Relaxed structures: HfPtS2Se2

In HfPtS2Se2, one Se atom in 8 (next to 3 Pt) was replaced by As or Te. All runs used one cell of 24 atoms, in which the atoms and the lattice relaxed.

HfPtS2Se2 (P3m1), relaxed in HSE06+D3(BJ) (VASP):
{"group": "P3m1", "cell": {"a": 3.607, "c": 10.859}, "sites": [["Hf", "1a", 0, 0, 0.9957], ["Pt", "1a", 0, 0, 0.4944], ["S", "1b", "1/3", "2/3", 0.3858], ["S", "1b", "1/3", "2/3", 0.8653], ["Se", "1c", "2/3", "1/3", 0.144], ["Se", "1c", "2/3", "1/3", 0.6149]]}

As substituting for Se (next to 3 Pt) in HfPtS2Se2 (P3m1), 1 in 8, spin-polarized, relaxed in r2SCAN+D3(BJ) (our DFT code):
{"group": "P3m1", "cell": {"a": 7.342, "c": 11.171}, "sites": [["As", "1a", 0, 0, 0.6065], ["Hf", "1c", "2/3", "1/3", 0.9927], ["Hf", "3d", 0.1667, 0.3334, 0.9943], ["Pt", "1c", "2/3", "1/3", 0.4987], ["Pt", "3d", 0.1671, 0.3343, 0.4982], ["S", "1b", "1/3", "2/3", 0.3813], ["S", "1b", "1/3", "2/3", 0.8691], ["S", "3d", 0.3316, 0.1658, 0.3941], ["S", "3d", 0.3317, 0.1658, 0.8674], ["Se", "1a", 0, 0, 0.1379], ["Se", "3d", 0.0019, 0.501, 0.6137], ["Se", "3d", 0.5005, 0.001, 0.1369]]}

As substituting for Se (next to 3 Pt) in HfPtS2Se2 (P3m1), 1 in 8, spin-polarized, relaxed in rVV10 (our DFT code) (doubtful):
{"group": "P3m1", "cell": {"a": 7.458, "c": 11.153}, "sites": [["As", "1a", 0, 0, 0.6142], ["Hf", "1c", "2/3", "1/3", 0.9947], ["Hf", "3d", 0.1667, 0.3333, 0.995], ["Pt", "1c", "2/3", "1/3", 0.4955], ["Pt", "3d", 0.1663, 0.3325, 0.4952], ["S", "1b", "1/3", "2/3", 0.3766], ["S", "1b", "1/3", "2/3", 0.8688], ["S", "3d", 0.3301, 0.1651, 0.3898], ["S", "3d", 0.3323, 0.1661, 0.868], ["Se", "1a", 0, 0, 0.1415], ["Se", "3d", 0.0001, 0.5, 0.141], ["Se", "3d", 0.002, 0.501, 0.614]]}

As substituting for Se (next to 3 Pt) in HfPtS2Se2 (P3m1), 1 in 8, spin-polarized, relaxed in HSE06+D3(BJ) (VASP):
{"group": "P3m1", "cell": {"a": 7.234, "c": 10.605}, "sites": [["As", "1a", 0, 0, 0.6172], ["Hf", "1c", "2/3", "1/3", 0.9942], ["Hf", "3d", 0.1666, 0.3333, 0.9953], ["Pt", "1c", "2/3", "1/3", 0.4959], ["Pt", "3d", 0.1667, 0.3333, 0.4954], ["S", "1b", "1/3", "2/3", 0.3751], ["S", "1b", "1/3", "2/3", 0.8629], ["S", "3d", 0.3305, 0.1652, 0.3879], ["S", "3d", 0.3314, 0.1657, 0.8613], ["Se", "1a", 0, 0, 0.1467], ["Se", "3d", 0.0016, 0.5008, 0.6168], ["Se", "3d", 0.5001, 0.0003, 0.1461]]}

Te substituting for Se (next to 3 Pt) in HfPtS2Se2 (P3m1), 1 in 8, relaxed in r2SCAN+D3(BJ) (our DFT code):
{"group": "P3m1", "cell": {"a": 7.342, "c": 11.501}, "sites": [["Hf", "1c", "2/3", "1/3", 0.9982], ["Hf", "3d", 0.1669, 0.3337, 0.9982], ["Pt", "1c", "2/3", "1/3", 0.4922], ["Pt", "3d", 0.1683, 0.3366, 0.4914], ["S", "1b", "1/3", "2/3", 0.381], ["S", "1b", "1/3", "2/3", 0.8756], ["S", "3d", 0.3326, 0.1663, 0.3897], ["S", "3d", 0.3336, 0.1668, 0.876], ["Se", "1a", 0, 0, 0.1374], ["Se", "3d", 0.0012, 0.5006, 0.6051], ["Se", "3d", 0.5, 0, 0.1376], ["Te", "1a", 0, 0, 0.6218]]}

Te substituting for Se (next to 3 Pt) in HfPtS2Se2 (P3m1), 1 in 8, relaxed in rVV10 (our DFT code):
{"group": "P3m1", "cell": {"a": 7.463, "c": 11.452}, "sites": [["Hf", "1c", "2/3", "1/3", 0.9975], ["Hf", "3d", 0.1669, 0.3339, 0.9977], ["Pt", "1c", "2/3", "1/3", 0.4919], ["Pt", "3d", 0.1683, 0.3366, 0.4911], ["S", "1b", "1/3", "2/3", 0.378], ["S", "1b", "1/3", "2/3", 0.8737], ["S", "3d", 0.3326, 0.1663, 0.3865], ["S", "3d", 0.3336, 0.1668, 0.8743], ["Se", "1a", 0, 0, 0.1398], ["Se", "3d", 0.0012, 0.5006, 0.6084], ["Se", "3d", 0.5, 0.0001, 0.14], ["Te", "1a", 0, 0, 0.6251]]}

Te substituting for Se (next to 3 Pt) in HfPtS2Se2 (P3m1), 1 in 8, relaxed in HSE06+D3(BJ) (VASP):
{"group": "P3m1", "cell": {"a": 7.244, "c": 10.948}, "sites": [["Hf", "1c", "2/3", "1/3", 0.998], ["Hf", "3d", 0.1669, 0.3338, 0.9977], ["Pt", "1c", "2/3", "1/3", 0.4925], ["Pt", "3d", 0.1685, 0.337, 0.4911], ["S", "1b", "1/3", "2/3", 0.3764], ["S", "1b", "1/3", "2/3", 0.8683], ["S", "3d", 0.3328, 0.1664, 0.3856], ["S", "3d", 0.3338, 0.1669, 0.8688], ["Se", "1a", 0, 0, 0.144], ["Se", "3d", 0.0011, 0.5006, 0.6106], ["Se", "3d", 0.5, 0, 0.1441], ["Te", "1a", 0, 0, 0.6267]]}
